Relaxed structures: NbPS

Films of NbPS with (001) faces were cut to different thicknesses. Each has the bulk's composition, and bare surfaces. The in-plane lattice was held at the bulk's, and all atoms relaxed.

The (001) surface of NbPS (Immm), 5.9 Å film, relaxed in PBEsol (Quantum ESPRESSO):
6
Lattice="4.6851 0 0 0 3.3959 0 0 0 18.0387" pbc="T T F"
S 2.343 1.698 6.665
Nb 0 1.698 7.599
P 1.234 0 9.019
P 3.451 0 9.019
Nb 0 1.698 10.44
S 2.343 1.698 11.374

The (001) surface of NbPS (Immm), 17.8 Å film, relaxed in PBEsol (Quantum ESPRESSO):
18
Lattice="4.6851 0 0 0 3.3959 0 0 0 29.9305" pbc="T T F"
S 2.343 1.698 6.678
Nb 0 1.698 7.622
P 1.221 0 9.026
P 3.464 0 9.026
Nb 0 1.698 10.55
S 2.343 1.698 11.543
S 0 0 12.443
Nb 2.343 0 13.477
P 1.114 1.698 14.965
P 3.571 1.698 14.965
Nb 2.343 0 16.453
S 0 0 17.487
S 2.343 1.698 18.387
Nb 0 1.698 19.381
P 1.221 0 20.905
P 3.464 0 20.905
Nb 0 1.698 22.308
S 2.343 1.698 23.252
